Relaxed structures: TaVSi

In TaVSi, one Si atom in 8 was replaced by Al or Ga. All runs used one cell of 24 atoms, in which the atoms and the lattice relaxed.

TaVSi (Pnma), relaxed in PBEsol:
{"group": "Pnma", "cell": {"a": 6.517, "b": 3.354, "c": 7.837}, "sites": [["Si", "4c", 0.246, 0.75, 0.3616], ["Ta", "4c", 0.0456, 0.25, 0.1668], ["V", "4c", 0.1294, 0.25, 0.5611]]}

TaVSi (Pnma), relaxed in HISS:
{"group": "Pnma", "cell": {"a": 6.449, "b": 3.382, "c": 7.833}, "sites": [["Si", "4c", 0.2484, 0.75, 0.3613], ["Ta", "4c", 0.052, 0.25, 0.1665], ["V", "4c", 0.1296, 0.25, 0.5589]]}

TaVSi (Pnma), relaxed in HSE06:
{"group": "Pnma", "cell": {"a": 6.493, "b": 3.381, "c": 7.856}, "sites": [["Si", "4c", 0.2474, 0.75, 0.3615], ["Ta", "4c", 0.0491, 0.25, 0.1669], ["V", "4c", 0.1294, 0.25, 0.5596]]}

Al substituting for Si in TaVSi (Pnma), 1 in 8, relaxed in r2SCAN:
24
Lattice="0 -6.7348 0 6.5701 -3.3674 0.0033 0.0039 3.3674 7.9148" pbc="T T T"
V 4.124 -5.893 0.461
V 4.127 -2.526 0.487
Si 1.675 -5.893 1.093
Si 1.648 -2.526 1.083
Ta 6.277 -7.593 1.301
Ta 6.277 -4.193 1.301
Ta 2.941 -4.187 2.632
Ta 2.941 -0.865 2.632
Al 4.941 -5.893 2.873
Si 4.951 -2.526 2.863
V 0.876 -2.526 3.48
V 0.858 0.842 3.474
V 5.741 -7.608 4.469
V 5.741 -4.178 4.469
Si 1.631 -4.21 5.057
Si 1.631 -0.841 5.057
Ta 3.592 -5.893 5.311
Ta 3.603 -2.526 5.289
Ta 0.31 -2.526 6.586
Ta 0.305 0.842 6.583
Si 4.91 -4.213 6.829
Si 4.91 -0.838 6.829
V 2.44 -4.21 7.429
V 2.44 -0.841 7.429

Al substituting for Si in TaVSi (Pnma), 1 in 8, relaxed in PBEsol:
24
Lattice="0 -6.6856 0 6.5586 -3.3428 0.0034 0.0041 3.3428 7.8801" pbc="T T T"
V 4.114 -5.85 0.462
V 4.116 -2.507 0.488
Si 1.675 -5.85 1.09
Si 1.649 -2.507 1.079
Ta 6.271 -7.538 1.293
Ta 6.271 -4.162 1.293
Ta 2.939 -4.156 2.624
Ta 2.939 -0.858 2.624
Si 4.945 -2.507 2.849
Al 4.936 -5.85 2.86
V 0.871 -2.507 3.462
V 0.852 0.836 3.457
V 5.735 -7.553 4.452
V 5.735 -4.147 4.452
Si 1.625 -4.179 5.035
Si 1.625 -0.835 5.035
Ta 3.581 -5.85 5.284
Ta 3.593 -2.507 5.262
Ta 0.306 -2.507 6.56
Ta 0.301 0.836 6.557
Si 4.898 -4.182 6.799
Si 4.898 -0.832 6.799
V 2.439 -4.179 7.394
V 2.439 -0.835 7.394

Al substituting for Si in TaVSi (Pnma), 1 in 8, relaxed in HISS:
24
Lattice="0 -6.7299 0 6.4993 -3.3649 0.0057 0.0068 3.3649 7.8765" pbc="T T T"
V 4.076 -5.889 0.448
V 4.078 -2.524 0.474
Si 1.645 -5.889 1.091
Si 1.618 -2.524 1.081
Ta 6.175 -7.586 1.29
Ta 6.175 -4.191 1.29
Ta 2.879 -4.183 2.625
Ta 2.879 -0.864 2.625
Si 4.889 -2.524 2.848
Al 4.875 -5.889 2.857
V 0.859 -2.524 3.476
V 0.848 0.841 3.469
V 5.684 -7.6 4.437
V 5.684 -4.177 4.437
Si 1.626 -4.206 5.037
Si 1.626 -0.841 5.037
Ta 3.589 -5.889 5.287
Ta 3.6 -2.524 5.26
Ta 0.343 -2.524 6.564
Ta 0.335 0.841 6.555
Si 4.872 -4.209 6.795
Si 4.872 -0.838 6.795
V 2.422 -4.207 7.404
V 2.422 -0.841 7.404

Al substituting for Si in TaVSi (Pnma), 1 in 8, relaxed in HSE06:
24
Lattice="0 -6.7234 0 6.5475 -3.3617 0.0036 0.0043 3.3617 7.9007" pbc="T T T"
V 4.104 -5.883 0.454
V 4.107 -2.521 0.48
Si 1.664 -5.883 1.091
Si 1.637 -2.521 1.082
Ta 6.239 -7.579 1.296
Ta 6.239 -4.187 1.296
Ta 2.915 -4.18 2.631
Ta 2.915 -0.863 2.631
Al 4.919 -5.883 2.867
Si 4.931 -2.521 2.858
V 0.867 -2.521 3.48
V 0.852 0.84 3.473
V 5.727 -7.594 4.455
V 5.727 -4.172 4.455
Si 1.63 -4.202 5.049
Si 1.63 -0.84 5.049
Ta 3.595 -5.883 5.302
Ta 3.608 -2.521 5.277
Ta 0.324 -2.521 6.578
Ta 0.318 0.84 6.571
Si 4.898 -4.206 6.817
Si 4.898 -0.837 6.817
V 2.439 -4.203 7.421
V 2.439 -0.84 7.421

Ga substituting for Si in TaVSi (Pnma), 1 in 8, relaxed in r2SCAN:
24
Lattice="0 -6.7475 0 6.5536 -3.3737 0.0042 0.0051 3.3737 7.9034" pbc="T T T"
V 4.117 -5.904 0.461
V 4.123 -2.53 0.487
Si 1.668 -5.904 1.093
Si 1.647 -2.53 1.084
Ta 6.259 -7.605 1.304
Ta 6.259 -4.203 1.304
Ta 2.938 -4.197 2.629
Ta 2.938 -0.863 2.629
Ga 4.927 -5.904 2.87
Si 4.937 -2.53 2.857
V 0.873 -2.53 3.477
V 0.853 0.843 3.472
V 5.722 -7.622 4.457
V 5.722 -4.186 4.457
Si 1.627 -4.218 5.047
Si 1.627 -0.843 5.047
Ta 3.583 -5.904 5.307
Ta 3.596 -2.53 5.279
Ta 0.311 -2.53 6.574
Ta 0.308 0.843 6.576
Si 4.899 -4.219 6.819
Si 4.899 -0.842 6.819
V 2.434 -4.216 7.42
V 2.434 -0.844 7.42

Ga substituting for Si in TaVSi (Pnma), 1 in 8, relaxed in PBEsol:
24
Lattice="0 -6.6985 0 6.5411 -3.3492 0.0045 0.0054 3.3492 7.868" pbc="T T T"
V 4.107 -5.861 0.463
V 4.112 -2.512 0.487
Si 1.668 -5.861 1.09
Si 1.648 -2.512 1.08
Ta 6.252 -7.549 1.297
Ta 6.252 -4.173 1.297
Ta 2.938 -4.167 2.62
Ta 2.938 -0.857 2.62
Si 4.931 -2.512 2.843
Ga 4.92 -5.861 2.856
V 0.868 -2.512 3.459
V 0.848 0.837 3.454
V 5.714 -7.567 4.439
V 5.714 -4.155 4.439
Si 1.621 -4.187 5.025
Si 1.621 -0.837 5.025
Ta 3.572 -5.861 5.279
Ta 3.584 -2.512 5.253
Ta 0.306 -2.512 6.547
Ta 0.304 0.837 6.55
Si 4.887 -4.188 6.788
Si 4.887 -0.836 6.788
V 2.433 -4.185 7.385
V 2.433 -0.838 7.385

Ga substituting for Si in TaVSi (Pnma), 1 in 8, relaxed in HISS:
24
Lattice="0 -6.752 0 6.4776 -3.376 0.0058 0.007 3.376 7.8675" pbc="T T T"
V 4.067 -5.908 0.443
V 4.072 -2.532 0.472
Si 1.637 -5.908 1.092
Si 1.615 -2.532 1.083
Ta 6.15 -7.61 1.29
Ta 6.15 -4.206 1.29
Ta 2.87 -4.2 2.628
Ta 2.87 -0.864 2.628
Si 4.869 -2.532 2.842
Ga 4.855 -5.908 2.851
V 0.858 -2.532 3.477
V 0.842 0.844 3.471
V 5.66 -7.625 4.426
V 5.66 -4.191 4.426
Si 1.621 -4.221 5.031
Si 1.621 -0.843 5.031
Ta 3.592 -2.532 5.248
Ta 3.58 -5.908 5.28
Ta 0.346 -2.532 6.554
Ta 0.34 0.844 6.552
Si 4.857 -4.222 6.784
Si 4.857 -0.842 6.784
V 2.413 -4.22 7.399
V 2.413 -0.844 7.399

Ga substituting for Si in TaVSi (Pnma), 1 in 8, relaxed in HSE06:
24
Lattice="0 -6.7381 0 6.5314 -3.369 0.0051 0.0061 3.369 7.8913" pbc="T T T"
V 4.097 -5.896 0.452
V 4.103 -2.527 0.48
Si 1.658 -5.896 1.092
Si 1.635 -2.527 1.082
Ta 6.222 -7.594 1.299
Ta 6.222 -4.197 1.299
Ta 2.911 -4.19 2.63
Ta 2.911 -0.863 2.63
Ga 4.904 -5.896 2.865
Si 4.917 -2.527 2.853
V 0.866 -2.527 3.479
V 0.846 0.842 3.473
V 5.709 -7.612 4.446
V 5.709 -4.18 4.446
Si 1.628 -4.212 5.042
Si 1.628 -0.842 5.042
Ta 3.588 -5.896 5.299
Ta 3.602 -2.527 5.268
Ta 0.327 -2.527 6.567
Ta 0.322 0.842 6.567
Si 4.889 -4.213 6.808
Si 4.889 -0.84 6.808
V 2.434 -4.211 7.415
V 2.434 -0.843 7.415
